Computed properties of IrRhCo8 (P-6m2)

The starting structure is that of Co (P6_3/mmc), with 1/10 of the Co replaced by Rh and 1/10 of the Co replaced by Ir in one ordered arrangement.

The geometry is from PBE (our DFT code, 420 eV cutoff) under symmetry constraints. Single-point runs followed with LDA (VASP). Values from the machine-learned potential SevenNet-0 and r2SCAN (our DFT code) follow a separate relaxation.

Computing times, on virtual CPUs of a shared Intel Xeon (Granite Rapids) server
Method | k-points | One run
PBE (our DFT code) | 15×15×2 | 91 s on 8 CPUs
LDA (VASP) | 15×15×2 | not given
r2SCAN (our DFT code) | 15×15×2 | 60 s on 8 CPUs
SevenNet-0 | n/a | under 1 s on 1 CPU
One run is the wall time to compute the 10-atom cell from scratch, at fixed geometry with those k-points, plus any analysis of its bands, orbitals and charges, which differs between methods.

The density of states is a broadened average over interpolated bands, and can be 20% or more from the value at the Fermi level itself. The spins were started parallel, and another order may lie lower.

data_IrRhCo8
_symmetry_space_group_name_H-M 'P-6m2'
_symmetry_Int_Tables_number 187
_cell_length_a 2.586
_cell_length_b 2.586
_cell_length_c 20.43
_cell_angle_alpha 90
_cell_angle_beta 90
_cell_angle_gamma 120
loop_
_atom_site_label
_atom_site_fract_x
_atom_site_fract_y
_atom_site_fract_z
Co1 0 0 0.1051
Co2 0.6667 0.3333 0.2006
Co3 0 0 0.2986
Co4 0.6667 0.3333 0.394
Rh1 0.6667 0.3333 0
Ir1 0 0 0.5

Formation energy (eV/atom): PBE gives 0.052, SevenNet-0 gives 0.043
Spin moment per atom (μB): PBE gives 1.42, r2SCAN gives 1.56, LDA gives 1.35
Volume per atom (Å³): PBE gives 11.83, SevenNet-0 gives 11.75, r2SCAN gives 11.62
Bulk modulus (GPa): SevenNet-0 gives 254
Density of states at E_F (states/eV per atom): PBE gives 0.99, r2SCAN gives 0.74, LDA gives 1.18

It has no band gap in PBE, and the states at the Fermi level are mainly Co d.

At 0 K, SevenNet-0 finds no imaginary vibration at the zone centre. In PBE it is unstable against its elements.